RuPdAs (P4/nmm)

This crystal was built from RhPdAs (P4/nmm) by replacing Rh by Ru.

How was it computed?
Structure relaxed by r2SCAN in our DFT code. Relaxed separately: the hybrid HSE06 (our DFT code).

Computing times, on virtual CPUs of a shared AMD EPYC server
Method | k-points | One run
r2SCAN (our DFT code) | 9×9×6 | 48 s on 1 CPU
r2SCAN (VASP) | 9×9×6 | not given
r2SCAN+SOC (our DFT code) | 9×9×6 | 87 s on 1 CPU
HSE06 (our DFT code) | 7×7×5 | 56 s on 4 CPUs
HISS (our DFT code) | 7×7×5 | 49 s on 4 CPUs
PBEsol+DMFT (w2dynamics) | 12×12×8 | not given
One run is the wall time to compute the 6-atom cell from scratch, at fixed geometry with those k-points, plus any analysis of its bands, orbitals and charges, which differs between methods. DMFT's k-points and times are for primitive cells, which can have fewer atoms, and one run covers its bands and all the iterations of its loop.

A machine-learned potential finds that this structure, once disturbed, distorts and gains at least 18 meV per atom. The plasma energy is the unscreened one, from the bands' slopes on the Fermi surface, which was sampled on a fine grid of its own, and not on the k-mesh. It is not the plasmon's energy, which is shifted by transitions between bands. Among metals that have been measured, Drude fits to optical data mostly come within 10% of such values for simple and noble metals. They are up to about 40% lower for transition metals and their compounds, and lower still for strongly correlated ones. The mean over directions is a root mean square. The product ρλ of resistivity and mean free path follows from the Fermi surface alone, which was sampled on a fine grid of its own, and not on the k-mesh. It assumes one mean free path λ for all electrons, and gives neither ρ nor λ by itself. The smaller it is, the less resistivity a thin film's or wire's surfaces add. As a guide to real films it is rough: among metals that have been measured, fits to resistivity against thickness match it for some, and are larger for most, at times tenfold. The mean over directions is a harmonic one, and can be far from the value in any one direction: here the values in the basal plane and along c differ by a factor of up to 1.5. HSE06 tends to make a metal's bands too wide and its moments too large, so a GGA is often nearer to measurement.

Where are the atoms?
Tetragonal, P4/nmm (No. 129, origin choice 1), with a = 3.945 Å, c = 6.065 Å
As 2c (0, 1/2, 0.234)
Ru 2a (0, 0, 0)
Pd 2c (1/2, 0, 0.371)

What is known of its stability?
At 0 K, PBEsol in our DFT code finds it unstable, with imaginary vibration at the zone centre (down to 60i cm⁻¹), though SOGGA11 in the program VASP finds no imaginary vibration at the zone centre.

What does the calculation predict?
Formation energy (eV/atom): r2SCAN gives −0.224, HSE06 gives −0.362
Volume per atom (Å³): r2SCAN gives 15.73, HSE06 gives 15.49
Drude plasma energy (mean over directions), in eV: r2SCAN gives 3.80
Resistivity times mean free path, ρλ (mean over directions), in 10⁻¹⁶ Ω m²: r2SCAN gives 9.70

It has no band gap in r2SCAN, and the states at the Fermi level are mainly Ru d and Pd d. It has none in HSE06 or HISS either. Dynamical mean-field theory (PBEsol+DMFT in w2dynamics; U = 5.1 eV and J = 0.7 eV on Pd d; U = 4.7 eV and J = 0.62 eV on Ru d; a static U of 2 eV on As p) describes the paramagnet at 600 K. Such results depend on U and J, and some true Mott insulators stay metals. The paramagnet is a Fermi liquid. It has a mass enhancement of 1.2 and no large unscreened d moment.